Relaxed structures: WSi2

Films of WSi2 with (101) faces were cut to different thicknesses. Each has the bulk's composition, and bare surfaces. The in-plane lattice was held at the bulk's, and all atoms relaxed.

The (101) surface of WSi2 (I4/mmm), 6.0 Å film, relaxed in PBE (Quantum ESPRESSO):
6
Lattice="4.5487 -0.0002 0 -1.1454 3.0182 0 0 0 17.989" pbc="T T F"
Si 3.489 1.324 6.627
W 1.199 0.455 7.553
Si 2.286 2.594 8.476
Si 0.004 1.728 9.513
W 2.237 0.849 10.436
Si 3.35 2.998 11.362

The (101) surface of WSi2 (I4/mmm), 9.0 Å film, relaxed in PBE (Quantum ESPRESSO):
9
Lattice="4.5487 -0.0002 0 -1.1454 3.0182 0 0 0 20.9785" pbc="T T F"
Si 3.503 1.329 6.607
W 1.192 0.452 7.584
Si 2.291 2.596 8.455
Si 0.015 1.732 9.483
W 2.29 0.869 10.489
Si 0.017 0.006 11.496
Si 1.144 2.161 12.524
W 3.389 1.286 13.394
Si 1.078 0.409 14.371

The (101) surface of WSi2 (I4/mmm), 12.0 Å film, relaxed in PBE (Quantum ESPRESSO):
12
Lattice="4.5487 -0.0002 0 -1.1454 3.0182 0 0 0 23.968" pbc="T T F"
Si 3.508 1.331 6.604
W 1.198 0.455 7.583
Si 2.3 2.599 8.453
Si 0.025 1.736 9.476
W 2.3 0.873 10.51
Si 0.022 0.008 11.481
Si 1.156 2.165 12.487
W 3.426 1.3 13.458
Si 1.153 0.437 14.492
Si 2.281 2.592 15.515
W -0.021 1.719 16.385
Si 2.218 0.842 17.364

The (101) surface of WSi2 (I4/mmm), 14.9 Å film, relaxed in PBE (Quantum ESPRESSO):
15
Lattice="4.5487 -0.0002 0 -1.1454 3.0182 0 0 0 26.9575" pbc="T T F"
Si 3.511 1.332 6.605
W 1.202 0.456 7.587
Si 2.305 2.601 8.452
Si 0.03 1.738 9.479
W 2.307 0.875 10.515
Si 0.03 0.011 11.482
Si 1.165 2.169 12.479
W 3.436 1.304 13.479
Si 1.158 0.439 14.479
Si 2.293 2.597 15.475
W 0.016 1.732 16.443
Si 2.293 0.87 17.479
Si 0.018 0.007 18.505
W 1.121 2.152 19.37
Si 3.361 1.275 20.352
